Relaxed structures: Y6RhZn5

In Y6RhZn5, one Zn atom in 15 (next to 8 Y and 6 Zn) was replaced by Ga or Au. All runs used one cell of 36 atoms, in which the atoms and the lattice relaxed.

Y6RhZn5 (C2/m), relaxed in r2SCAN:
{"group": "C2/m", "cell": {"a": 5.0, "b": 14.988, "c": 7.069, "beta": 90.06}, "sites": [["Rh", "2b", 0, 0.5, 0], ["Y", "4i", 0.0004, 0, 0.7571], ["Y", "8j", 0.0001, 0.3375, 0.7535], ["Zn", "2d", 0, 0.5, 0.5], ["Zn", "4g", 0, 0.1726, 0], ["Zn", "4h", 0, 0.1683, 0.5]]}

Y6RhZn5 (C2/m), relaxed in PBEsol:
{"group": "C2/m", "cell": {"a": 4.947, "b": 14.817, "c": 6.982, "beta": 90.05}, "sites": [["Rh", "2b", 0, 0.5, 0], ["Y", "4i", 0.0003, 0, 0.7572], ["Y", "8j", 0, 0.3376, 0.2466], ["Zn", "2d", 0, 0.5, 0.5], ["Zn", "4g", 0, 0.1734, 0], ["Zn", "4h", 0, 0.1688, 0.5]]}

Y6RhZn5 (C2/m), relaxed in r2SCAN+D3(BJ):
{"group": "C2/m", "cell": {"a": 4.972, "b": 14.895, "c": 7.013, "beta": 90.03}, "sites": [["Rh", "2b", 0, 0.5, 0], ["Y", "4i", 0.0001, 0, 0.7564], ["Y", "8j", 0, 0.3375, 0.7532], ["Zn", "2d", 0, 0.5, 0.5], ["Zn", "4g", 0, 0.1726, 0], ["Zn", "4h", 0, 0.1685, 0.5]]}

Y6RhZn5 (C2/m), relaxed in HSE06:
{"group": "C2/m", "cell": {"a": 5.025, "b": 15.058, "c": 7.112, "beta": 90.07}, "sites": [["Rh", "2b", 0, 0.5, 0], ["Y", "4i", 0.0007, 0, 0.7584], ["Y", "8j", 0.0002, 0.3383, 0.7544], ["Zn", "2d", 0, 0.5, 0.5], ["Zn", "4g", 0, 0.1732, 0], ["Zn", "4h", 0, 0.1684, 0.5]]}

Ga substituting for Zn (next to 8 Y and 6 Zn) in Y6RhZn5 (C2/m), 1 in 15, relaxed in r2SCAN:
36
Lattice="-4.9938 0 7.0897 7.4923 -7.4849 0.0011 7.4923 7.4849 0.0011" pbc="T T T"
Zn 7.49 -4.907 0.035
Zn 4.995 -2.585 0.001
Zn 9.987 -2.576 0.002
Rh 7.497 0.004 0.006
Rh 12.487 0.008 0.002
Zn 4.995 2.575 0.001
Zn 7.495 4.908 0
Y 4.993 -5.052 1.745
Y 2.498 -2.433 1.742
Y 7.493 -2.437 1.748
Y 0.004 0.001 1.718
Y 4.995 0.001 1.717
Y 9.991 -0.001 1.719
Y 2.501 2.436 1.748
Y 7.493 2.433 1.743
Y 4.995 5.046 1.743
Ga 2.498 -4.953 3.546
Zn 7.486 -4.968 3.54
Zn 5.01 -2.503 3.548
Zn -2.474 -0.018 3.544
Zn 2.498 -0.004 3.546
Zn 7.47 -0.018 3.547
Zn 2.498 4.972 3.546
Zn 7.478 4.981 3.544
Zn 5.002 2.517 3.553
Y 4.995 -5.052 5.35
Y 2.498 -2.433 5.35
Y 7.493 -2.439 5.349
Y 2.495 2.436 5.343
Y 7.496 2.433 5.347
Y 4.995 5.048 5.344
Y 0.001 0.001 5.374
Y 4.992 0.001 5.374
Y 9.989 -0.001 5.375
Rh -2.501 0.004 7.085
Zn 4.998 2.578 7.057

Ga substituting for Zn (next to 8 Y and 6 Zn) in Y6RhZn5 (C2/m), 1 in 15, relaxed in PBEsol:
36
Lattice="-4.9443 0 6.9934 7.4179 -7.4038 0.001 7.4179 7.4038 0.001" pbc="T T T"
Zn 7.415 -4.839 0.026
Zn 4.945 -2.571 0.001
Zn 9.889 -2.562 0.005
Rh 7.421 0.004 0.006
Rh 12.363 0.003 0.002
Zn 4.945 2.561 0.001
Y 4.943 -5 1.724
Y 2.473 -2.404 1.718
Y 7.417 -2.407 1.729
Y 0.001 0 1.696
Y 4.946 -0.002 1.696
Y 9.891 0.001 1.698
Y 2.474 2.406 1.725
Y 7.42 2.403 1.721
Y 4.947 4.995 1.723
Ga 2.473 -4.886 3.497
Zn 7.412 -4.908 3.494
Zn 4.951 -2.492 3.499
Zn -2.457 -0.012 3.496
Zn 2.473 -0.005 3.497
Zn 7.404 -0.012 3.499
Zn 4.952 2.496 3.501
Zn 2.473 4.912 3.497
Zn 7.413 4.912 3.497
Y 4.944 -5.001 5.275
Y 2.474 -2.404 5.276
Y 7.417 -2.409 5.273
Y 0 -0.002 5.299
Y 4.945 0 5.298
Y 9.891 0.001 5.299
Y 2.473 2.406 5.27
Y 7.421 2.404 5.272
Y 4.947 4.996 5.267
Rh -2.475 0.004 6.989
Zn 4.949 2.565 6.97
Zn 2.475 4.842 6.991

Ga substituting for Zn (next to 8 Y and 6 Zn) in Y6RhZn5 (C2/m), 1 in 15, relaxed in r2SCAN+D3(BJ):
36
Lattice="-4.9662 0 7.0312 7.4518 -7.4414 0.0017 7.4518 7.4414 0.0017" pbc="T T T"
Zn 7.448 -4.877 0.031
Zn 4.968 -2.571 0.001
Zn 9.934 -2.562 0.004
Rh 7.456 0.003 0.007
Rh 12.42 0.006 0.003
Zn 4.968 2.561 0.001
Y 4.966 -5.022 1.735
Y 2.484 -2.419 1.729
Y 7.453 -2.424 1.738
Y 0.003 0.001 1.709
Y 4.967 0 1.709
Y 9.937 -0.001 1.712
Y 2.486 2.423 1.737
Y 7.453 2.418 1.731
Y 4.968 5.016 1.733
Ga 2.485 -4.922 3.517
Zn 7.446 -4.938 3.513
Zn 4.982 -2.491 3.519
Zn -2.461 -0.017 3.515
Zn 2.485 -0.004 3.517
Zn 7.43 -0.017 3.518
Zn 4.975 2.504 3.522
Zn 2.485 4.941 3.517
Zn 7.439 4.95 3.516
Y 4.968 -5.023 5.304
Y 2.485 -2.419 5.304
Y 7.453 -2.425 5.303
Y 0.002 0 5.324
Y 4.967 0.001 5.324
Y 9.936 -0.001 5.325
Y 2.484 2.423 5.297
Y 7.455 2.42 5.301
Y 4.969 5.018 5.297
Rh -2.487 0.003 7.027
Zn 4.973 2.564 7.005
Zn 2.488 4.88 7.031

Ga substituting for Zn (next to 8 Y and 6 Zn) in Y6RhZn5 (C2/m), 1 in 15, relaxed in HSE06:
36
Lattice="-5.0138 0 7.1369 7.5229 -7.5163 0.0016 7.5229 7.5163 0.0016" pbc="T T T"
Zn 7.519 -4.92 0.041
Zn 5.015 -2.605 0.001
Zn 10.027 -2.594 0.003
Rh 7.53 0.004 0.007
Rh 12.538 0.01 0.003
Zn 5.015 2.594 0.001
Y 0.005 0.001 1.718
Y 5.017 0.001 1.718
Y 10.033 0.001 1.722
Y 7.528 2.432 1.75
Y 5.015 5.079 1.749
Y 5.01 -5.085 1.753
Y 2.509 -2.436 1.751
Y 7.525 -2.435 1.752
Y 2.511 2.434 1.753
Ga 2.508 -4.976 3.57
Zn 7.516 -4.989 3.562
Zn 5.033 -2.513 3.572
Zn -2.48 -0.019 3.568
Zn 2.508 -0.005 3.57
Zn 7.497 -0.019 3.571
Zn 5.024 2.528 3.578
Zn 2.508 4.993 3.57
Zn 7.506 5.004 3.569
Y 5.012 -5.084 5.391
Y 2.508 -2.436 5.388
Y 7.524 -2.437 5.392
Y 0 0.001 5.421
Y 5.012 0.001 5.421
Y 10.03 0.001 5.42
Y 2.506 2.434 5.386
Y 7.53 2.431 5.388
Y 5.015 5.081 5.388
Rh -2.513 0.004 7.132
Zn 5.021 2.596 7.099
Zn 2.513 4.923 7.138

Au substituting for Zn (next to 8 Y and 6 Zn) in Y6RhZn5 (C2/m), 1 in 15, relaxed in r2SCAN:
36
Lattice="-4.9958 0 7.0731 7.4996 -7.4952 0.0042 7.4996 7.4952 0.0042" pbc="T T T"
Zn 7.504 -4.913 0.05
Zn 5 -2.581 0.003
Rh 7.503 -0.001 0.015
Rh 12.499 0.015 0.007
Zn 5 2.589 0.003
Zn 7.502 4.906 0.012
Y 4.995 -5.061 1.747
Y 7.505 -2.437 1.741
Y 0.01 0.003 1.713
Y 4.999 0.006 1.717
Y 9.999 -0.007 1.725
Y 2.509 2.437 1.745
Y 4.995 5.058 1.741
Y 2.504 -2.436 1.751
Y 7.498 2.438 1.755
Zn 7.503 -4.969 3.53
Zn 5.049 -2.472 3.542
Zn -2.451 -0.03 3.542
Zn 2.502 0.001 3.539
Zn 7.455 -0.03 3.537
Au 10.001 2.476 3.544
Zn 2.502 4.961 3.539
Zn 7.455 5.023 3.541
Zn 5 2.526 3.553
Y 5.005 -5.057 5.327
Y 2.5 -2.436 5.328
Y 7.509 -2.437 5.342
Y 2.494 2.437 5.334
Y 7.508 2.435 5.336
Y 4.999 5.058 5.342
Y 0.005 0.006 5.362
Y 4.994 0.003 5.366
Y 10.004 -0.007 5.362
Zn 4.999 2.582 7.033
Zn 5.001 -2.589 7.071
Rh -2.499 -0.001 7.064

Au substituting for Zn (next to 8 Y and 6 Zn) in Y6RhZn5 (C2/m), 1 in 15, relaxed in PBEsol:
36
Lattice="-4.9422 0 6.988 7.4189 -7.4118 0.0039 7.4189 7.4118 0.0039" pbc="T T T"
Zn 7.425 -4.849 0.046
Zn 4.946 -2.561 0.003
Rh 7.422 -0.002 0.014
Rh 12.365 0.017 0.007
Zn 4.946 2.57 0.003
Zn 7.421 4.841 0.012
Y 4.943 -5.004 1.725
Y 2.477 -2.405 1.727
Y 7.422 -2.41 1.725
Y 0.008 0.003 1.694
Y 4.945 0.005 1.697
Y 9.891 -0.008 1.701
Y 2.482 2.41 1.725
Y 7.415 2.408 1.734
Y 4.942 5.003 1.722
Zn 7.422 -4.91 3.49
Zn 4.99 -2.451 3.501
Zn -2.429 -0.028 3.496
Zn 2.475 0.001 3.497
Zn 7.379 -0.028 3.497
Zn 4.946 2.502 3.508
Au 9.894 2.455 3.501
Zn 2.475 4.903 3.497
Zn 7.378 4.96 3.497
Y 4.954 -5.004 5.263
Y 2.473 -2.405 5.266
Y 7.427 -2.409 5.275
Y 0.004 0.005 5.296
Y 4.941 0.003 5.299
Y 9.896 -0.008 5.3
Y 2.468 2.41 5.268
Y 7.425 2.408 5.272
Y 4.947 5.002 5.272
Zn 4.948 -2.571 6.985
Rh -2.472 -0.002 6.98
Zn 4.944 2.563 6.951

Au substituting for Zn (next to 8 Y and 6 Zn) in Y6RhZn5 (C2/m), 1 in 15, relaxed in r2SCAN+D3(BJ):
36
Lattice="-4.9666 0 7.0275 7.4532 -7.4456 0.0023 7.4532 7.4456 0.0023" pbc="T T T"
Zn 7.459 -4.881 0.044
Zn 4.969 -2.562 0.002
Rh 7.456 -0.001 0.012
Rh 12.422 0.015 0.004
Zn 4.969 2.571 0.002
Zn 7.456 4.874 0.011
Y 4.967 -5.025 1.734
Y 2.488 -2.419 1.739
Y 7.458 -2.423 1.729
Y 0.008 0.003 1.705
Y 4.965 0.007 1.708
Y 9.936 -0.01 1.713
Y 2.493 2.423 1.734
Y 7.448 2.423 1.742
Y 4.962 5.022 1.729
Zn 7.458 -4.933 3.505
Zn 5.017 -2.46 3.518
Zn -2.438 -0.03 3.518
Zn 2.485 0.003 3.515
Zn 7.409 -0.03 3.512
Zn 4.966 2.513 3.527
Au 9.939 2.464 3.517
Zn 2.485 4.924 3.515
Zn 7.407 4.985 3.515
Y 4.976 -5.023 5.29
Y 2.483 -2.419 5.292
Y 7.462 -2.424 5.303
Y 0.006 0.007 5.322
Y 4.962 0.003 5.325
Y 9.941 -0.01 5.322
Y 2.478 2.423 5.297
Y 7.457 2.421 5.299
Y 4.966 5.022 5.304
Zn 4.968 -2.572 7.022
Rh -2.485 -0.001 7.018
Zn 4.965 2.564 6.988

Au substituting for Zn (next to 8 Y and 6 Zn) in Y6RhZn5 (C2/m), 1 in 15, relaxed in HSE06:
36
Lattice="-5.0177 0 7.117 7.5333 -7.5266 0.0047 7.5333 7.5266 0.0047" pbc="T T T"
Zn 5.022 -2.602 0.003
Rh 7.537 -0.002 0.016
Rh 12.555 0.015 0.008
Zn 5.022 2.609 0.003
Zn 7.536 4.919 0.011
Zn 7.535 -4.924 0.05
Y 7.539 -2.434 1.744
Y 0.01 0.003 1.714
Y 5.023 0.006 1.719
Y 10.045 -0.004 1.729
Y 2.52 2.435 1.748
Y 5.018 5.092 1.746
Y 5.015 -5.094 1.755
Y 2.515 -2.437 1.757
Y 7.536 2.438 1.762
Zn 7.538 -4.988 3.554
Zn 5.071 -2.484 3.564
Zn -2.463 -0.027 3.566
Zn 2.513 0.001 3.562
Zn 7.49 -0.027 3.558
Zn 5.022 2.539 3.574
Au 10.047 2.476 3.566
Zn 2.513 4.979 3.562
Zn 7.488 5.042 3.564
Y 5.023 -5.089 5.366
Y 2.511 -2.437 5.366
Y 7.542 -2.434 5.382
Y 0.004 0.006 5.405
Y 5.016 0.003 5.409
Y 10.049 -0.004 5.404
Y 2.507 2.435 5.376
Y 7.545 2.433 5.373
Y 5.021 5.092 5.384
Zn 5.024 -2.607 7.117
Rh -2.51 -0.002 7.107
Zn 5.025 2.602 7.078
